Crystal record: Y4AsN3 (Pm-3m)

This crystal was modelled from YN (Fm-3m) by replacing 25% of the N by As in an ordered pattern.

Structure relaxed by r2SCAN in our DFT code. Relaxed separately: the hybrid HSE06 (our DFT code), PBEsol (our DFT code) and the machine-learned potential PET-OMat-S.

Computing times, on virtual CPUs of a shared AMD EPYC server
Method | k-points | One run
r2SCAN (our DFT code) | 6×6×6 | 23 s on 1 CPU
r2SCAN (VASP) | 6×6×6 | not given
PBEsol (our DFT code) | 6×6×6 | 18 s on 1 CPU
HSE06 (our DFT code) | 3×3×3 | 34 s on 1 CPU
HSE12 (our DFT code) | 3×3×3 | 33 s on 1 CPU
HSE06 (VASP) | 3×3×3 | not given
PET-OMat-S | n/a | under 1 s on 1 CPU
One run is the wall time to compute the 8-atom cell from scratch, at fixed geometry with those k-points, plus any analysis of its bands, orbitals and charges, which differs between methods. Semilocal runs correct the energies, forces and stresses of HSE06 (our DFT code), HSE12 (our DFT code) and HSE06 (VASP) for a coarse k-mesh, and a single run's time leaves them out.

A machine-learned potential finds that this structure, once disturbed, distorts and gains at least 115 meV per atom. The HSE06 k-mesh is coarse, which can put its gap about 0.1 eV off.

Cubic, Pm-3m (No. 221), with a = 5.184 Å
As 1b (1/2, 1/2, 1/2)
N 3d (0, 0, 1/2)
Y 1a (0, 0, 0), 3c (0, 1/2, 1/2)

At 0 K, r2SCAN finds it unstable, with imaginary vibration at the zone centre (down to 132i cm⁻¹).

Band gap (eV): r2SCAN gives 0.00, HSE06 gives 0.23, PBEsol gives 0.00
Formation energy (eV/atom): r2SCAN gives −1.522, HSE06 gives −1.396, PBEsol gives −1.381, PET-OMat-S gives −1.333
Volume per atom (Å³): r2SCAN gives 17.41, HSE06 gives 17.37, PBEsol gives 16.89, PET-OMat-S gives 17.52
Bulk modulus (GPa): PBEsol gives 129, PET-OMat-S gives 126
Shear modulus (GPa): PBEsol gives 96, PET-OMat-S gives 85
Debye temperature from elasticity (K): PBEsol gives 521, PET-OMat-S gives 495

It has no band gap in r2SCAN. RPA@r2SCAN in the program VASP has no result, as it didn't converge within the allowed steps.